Relaxed structures: CuInS2

In CuInS2, one S atom in 16 was replaced by Ge or Bi. All runs used one cell of 32 atoms, in which the atoms and the lattice relaxed.

Ge substituting for S in CuInS2 (P-4m2), 1 in 16, relaxed in r2SCAN:
{"group": "Fmm2", "cell": {"a": 15.552, "b": 15.923, "c": 11.091}, "sites": [["Cu", "8d", 0.128, 0, 0.1234], ["Cu", "8d", 0.1372, 0, 0.6474], ["Cu", "16e", 0.1229, 0.2494, 0.1212], ["Ge", "4a", 0, 0, 0.5423], ["In", "8c", 0, 0.1168, 0.378], ["In", "8c", 0, 0.1249, 0.8758], ["In", "16e", 0.2451, 0.1274, 0.3733], ["S", "4a", 0, 0, 0.0111], ["S", "8b", 0.25, 0.25, 0.0121], ["S", "8c", 0, 0.2489, 0.0063], ["S", "8d", 0.2458, 0, 0.5084], ["S", "16e", 0.1242, 0.126, 0.2294], ["S", "16e", 0.1267, 0.1284, 0.7371]]}

Ge substituting for S in CuInS2 (P-4m2), 1 in 16, relaxed in PBEsol:
{"group": "Fmm2", "cell": {"a": 15.459, "b": 15.797, "c": 10.994}, "sites": [["Cu", "8d", 0.1273, 0, 0.1239], ["Cu", "8d", 0.1395, 0, 0.648], ["Cu", "16e", 0.123, 0.2492, 0.1209], ["Ge", "4a", 0, 0, 0.548], ["In", "8c", 0, 0.1159, 0.3793], ["In", "8c", 0, 0.1246, 0.875], ["In", "16e", 0.2451, 0.1274, 0.3729], ["S", "4a", 0, 0, 0.0131], ["S", "8b", 0.25, 0.25, 0.0142], ["S", "8c", 0, 0.2487, 0.0079], ["S", "8d", 0.2475, 0, 0.51], ["S", "16e", 0.1236, 0.1258, 0.2278], ["S", "16e", 0.1267, 0.1286, 0.7341]]}

Bi substituting for S in CuInS2 (P-4m2), 1 in 16, spin-polarized, relaxed in r2SCAN:
{"group": "Fmm2", "cell": {"a": 15.762, "b": 15.927, "c": 11.133}, "sites": [["Bi", "4a", 0, 0, 0.5426], ["Cu", "8d", 0.1243, 0, 0.1256], ["Cu", "8d", 0.151, 0, 0.6507], ["Cu", "16e", 0.1233, 0.2492, 0.6198], ["In", "8c", 0, 0.1234, 0.8746], ["In", "8c", 0, 0.1258, 0.3681], ["In", "16e", 0.2454, 0.1273, 0.3747], ["S", "4a", 0, 0, 0.0119], ["S", "8b", 0.25, 0.25, 0.0129], ["S", "8c", 0, 0.2471, 0.0073], ["S", "8d", 0.2466, 0, 0.008], ["S", "16e", 0.1259, 0.127, 0.2289], ["S", "16e", 0.128, 0.1283, 0.7393]]}

Bi substituting for S in CuInS2 (P-4m2), 1 in 16, spin-polarized, relaxed in PBEsol:
{"group": "Fmm2", "cell": {"a": 15.648, "b": 15.799, "c": 11.05}, "sites": [["Bi", "4a", 0, 0, 0.5466], ["Cu", "8d", 0.1242, 0, 0.1253], ["Cu", "8d", 0.152, 0, 0.6513], ["Cu", "16e", 0.1233, 0.2492, 0.6197], ["In", "8c", 0, 0.1233, 0.874], ["In", "8c", 0, 0.1251, 0.3688], ["In", "16e", 0.2451, 0.1275, 0.3746], ["S", "4a", 0, 0, 0.014], ["S", "8b", 0.25, 0.25, 0.0155], ["S", "8c", 0, 0.2472, 0.0092], ["S", "8d", 0.246, 0, 0.0098], ["S", "16e", 0.1255, 0.1269, 0.2269], ["S", "16e", 0.1282, 0.1284, 0.7367]]}
